Relaxed structures: CaPdCuZn

In CaPdCuZn, one Ca atom in 8 was replaced by Sr or La. All runs used one cell of 32 atoms, in which the atoms and the lattice relaxed.

CaPdCuZn (R3m), relaxed in HSEsol:
{"group": "R3m", "cell": {"a": 4.288, "c": 14.584}, "sites": [["Ca", "3a", 0, 0, 0.0004], ["Cu", "3a", 0, 0, 0.1964], ["Pd", "3a", 0, 0, 0.801], ["Zn", "3a", 0, 0, 0.4999]]}

CaPdCuZn (R3m), relaxed in HSE06:
{"group": "R3m", "cell": {"a": 4.344, "c": 14.777}, "sites": [["Ca", "3a", 0, 0, 0.9995], ["Cu", "3a", 0, 0, 0.8034], ["Pd", "3a", 0, 0, 0.1987], ["Zn", "3a", 0, 0, 0.5007]]}

Sr substituting for Ca in CaPdCuZn (R3m), 1 in 8, relaxed in r2SCAN:
{"group": "R3m", "cell": {"a": 8.589, "c": 29.68}, "sites": [["Ca", "3a", 0, 0, 0.5], ["Ca", "9b", 0.1667, 0.3334, 0.8334], ["Ca", "9b", 0.1667, 0.3335, 0.3333], ["Cu", "3a", 0, 0, 0.0997], ["Cu", "3a", 0, 0, 0.5971], ["Cu", "9b", 0.0007, 0.5003, 0.0973], ["Cu", "9b", 0.1669, 0.3339, 0.9294], ["Pd", "3a", 0, 0, 0.4008], ["Pd", "3a", 0, 0, 0.8979], ["Pd", "9b", 0.0007, 0.5003, 0.4025], ["Pd", "9b", 0.1667, 0.3334, 0.2344], ["Sr", "3a", 0, 0, 0.9999], ["Zn", "3a", 0, 0, 0.2505], ["Zn", "3a", 0, 0, 0.7508], ["Zn", "9b", 0.1668, 0.3335, 0.5824], ["Zn", "9b", 0.167, 0.334, 0.0854]]}

Sr substituting for Ca in CaPdCuZn (R3m), 1 in 8, relaxed in PBEsol:
{"group": "R3m", "cell": {"a": 8.544, "c": 29.243}, "sites": [["Ca", "3a", 0, 0, 0.4998], ["Ca", "9b", 0.1668, 0.3337, 0.8333], ["Ca", "9b", 0.1669, 0.3339, 0.3333], ["Cu", "3a", 0, 0, 0.1], ["Cu", "3a", 0, 0, 0.5974], ["Cu", "9b", 0.0008, 0.5004, 0.0978], ["Cu", "9b", 0.1669, 0.3338, 0.9299], ["Pd", "3a", 0, 0, 0.4001], ["Pd", "3a", 0, 0, 0.8973], ["Pd", "9b", 0, 0.5, 0.9003], ["Pd", "9b", 0.0009, 0.5005, 0.4017], ["Sr", "3a", 0, 0, 0.9998], ["Zn", "3a", 0, 0, 0.251], ["Zn", "3a", 0, 0, 0.7518], ["Zn", "9b", 0.1668, 0.3335, 0.5827], ["Zn", "9b", 0.1669, 0.3338, 0.0857]]}

Sr substituting for Ca in CaPdCuZn (R3m), 1 in 8, relaxed in HSEsol:
{"group": "R3m", "cell": {"a": 8.59, "c": 29.449}, "sites": [["Ca", "3a", 0, 0, 0.5003], ["Ca", "9b", 0.0004, 0.5002, 0.0002], ["Ca", "9b", 0.0006, 0.5003, 0.5003], ["Cu", "3a", 0, 0, 0.1004], ["Cu", "3a", 0, 0, 0.598], ["Cu", "9b", 0.0004, 0.5002, 0.0979], ["Cu", "9b", 0.1671, 0.3341, 0.9302], ["Pd", "3a", 0, 0, 0.4006], ["Pd", "3a", 0, 0, 0.8981], ["Pd", "9b", 0.0004, 0.5002, 0.4022], ["Pd", "9b", 0.1669, 0.3338, 0.2342], ["Sr", "3a", 0, 0, 0.0003], ["Zn", "3a", 0, 0, 0.2488], ["Zn", "3a", 0, 0, 0.7496], ["Zn", "9b", 0.1667, 0.3335, 0.582], ["Zn", "9b", 0.167, 0.334, 0.0847]]}

Sr substituting for Ca in CaPdCuZn (R3m), 1 in 8, relaxed in HSE06:
{"group": "R3m", "cell": {"a": 8.703, "c": 29.818}, "sites": [["Ca", "3a", 0, 0, 0.5003], ["Ca", "9b", 0.0003, 0.5002, 0.0003], ["Ca", "9b", 0.0004, 0.5002, 0.5003], ["Cu", "3a", 0, 0, 0.1006], ["Cu", "3a", 0, 0, 0.5982], ["Cu", "9b", 0.0005, 0.5002, 0.0983], ["Cu", "9b", 0.1671, 0.3343, 0.9303], ["Pd", "3a", 0, 0, 0.4008], ["Pd", "3a", 0, 0, 0.898], ["Pd", "9b", 0.0006, 0.5003, 0.4023], ["Pd", "9b", 0.1669, 0.3337, 0.2343], ["Sr", "3a", 0, 0, 0.0002], ["Zn", "3a", 0, 0, 0.2486], ["Zn", "3a", 0, 0, 0.7494], ["Zn", "9b", 0.1668, 0.3335, 0.5815], ["Zn", "9b", 0.167, 0.334, 0.0843]]}

La substituting for Ca in CaPdCuZn (R3m), 1 in 8, relaxed in r2SCAN:
{"group": "R3m", "cell": {"a": 8.596, "c": 29.286}, "sites": [["Ca", "3a", 0, 0, 0.4999], ["Ca", "9b", 0.0011, 0.5005, 0.9997], ["Ca", "9b", 0.0015, 0.5007, 0.5], ["Cu", "3a", 0, 0, 0.1003], ["Cu", "3a", 0, 0, 0.5971], ["Cu", "9b", 0.1669, 0.3338, 0.4307], ["Cu", "9b", 0.1672, 0.3344, 0.9313], ["La", "3a", 0, 0, 0.001], ["Pd", "3a", 0, 0, 0.4012], ["Pd", "3a", 0, 0, 0.8998], ["Pd", "9b", 0.1669, 0.3337, 0.2338], ["Pd", "9b", 0.1671, 0.3342, 0.7334], ["Zn", "3a", 0, 0, 0.2484], ["Zn", "3a", 0, 0, 0.7511], ["Zn", "9b", 0.0007, 0.5003, 0.2506], ["Zn", "9b", 0.1669, 0.3338, 0.0848]]}

La substituting for Ca in CaPdCuZn (R3m), 1 in 8, relaxed in PBEsol:
{"group": "R3m", "cell": {"a": 8.548, "c": 28.849}, "sites": [["Ca", "3a", 0, 0, 0.5002], ["Ca", "9b", 0.1674, 0.3347, 0.3338], ["Ca", "9b", 0.1677, 0.3353, 0.8334], ["Cu", "3a", 0, 0, 0.4024], ["Cu", "3a", 0, 0, 0.899], ["Cu", "9b", 0.0005, 0.5002, 0.9022], ["Cu", "9b", 0.0011, 0.5006, 0.4015], ["La", "3a", 0, 0, 0.9989], ["Pd", "3a", 0, 0, 0.1004], ["Pd", "3a", 0, 0, 0.5996], ["Pd", "9b", 0.0006, 0.5003, 0.1004], ["Pd", "9b", 0.0012, 0.5006, 0.6008], ["Zn", "3a", 0, 0, 0.2489], ["Zn", "3a", 0, 0, 0.7516], ["Zn", "9b", 0.0003, 0.5001, 0.2481], ["Zn", "9b", 0.167, 0.334, 0.0822]]}

La substituting for Ca in CaPdCuZn (R3m), 1 in 8, relaxed in HSEsol:
{"group": "R3m", "cell": {"a": 8.603, "c": 28.97}, "sites": [["Ca", "3a", 0, 0, 0.5002], ["Ca", "9b", 0.0012, 0.5006, 0.9999], ["Ca", "9b", 0.0026, 0.5013, 0.5002], ["Cu", "3a", 0, 0, 0.1013], ["Cu", "3a", 0, 0, 0.5982], ["Cu", "9b", 0.1667, 0.3333, 0.4314], ["Cu", "9b", 0.1677, 0.3353, 0.9319], ["La", "3a", 0, 0, 0.0016], ["Pd", "3a", 0, 0, 0.4009], ["Pd", "3a", 0, 0, 0.9004], ["Pd", "9b", 0.167, 0.334, 0.7331], ["Pd", "9b", 0.1673, 0.3346, 0.2335], ["Zn", "3a", 0, 0, 0.2463], ["Zn", "3a", 0, 0, 0.7503], ["Zn", "9b", 0.0001, 0.5, 0.7502], ["Zn", "9b", 0.0003, 0.5002, 0.2504]]}

La substituting for Ca in CaPdCuZn (R3m), 1 in 8, relaxed in HSE06:
{"group": "R3m", "cell": {"a": 8.714, "c": 29.336}, "sites": [["Ca", "3a", 0, 0, 0.4998], ["Ca", "9b", 0.1672, 0.3344, 0.3333], ["Ca", "9b", 0.1679, 0.3358, 0.8331], ["Cu", "3a", 0, 0, 0.4016], ["Cu", "3a", 0, 0, 0.8986], ["Cu", "9b", 0.0021, 0.5011, 0.4013], ["Cu", "9b", 0.1667, 0.3335, 0.2349], ["La", "3a", 0, 0, 0.9984], ["Pd", "3a", 0, 0, 0.0994], ["Pd", "3a", 0, 0, 0.599], ["Pd", "9b", 0.0005, 0.5003, 0.6002], ["Pd", "9b", 0.0013, 0.5006, 0.0998], ["Zn", "3a", 0, 0, 0.2496], ["Zn", "3a", 0, 0, 0.754], ["Zn", "9b", 0.1667, 0.3334, 0.5838], ["Zn", "9b", 0.1668, 0.3337, 0.0831]]}
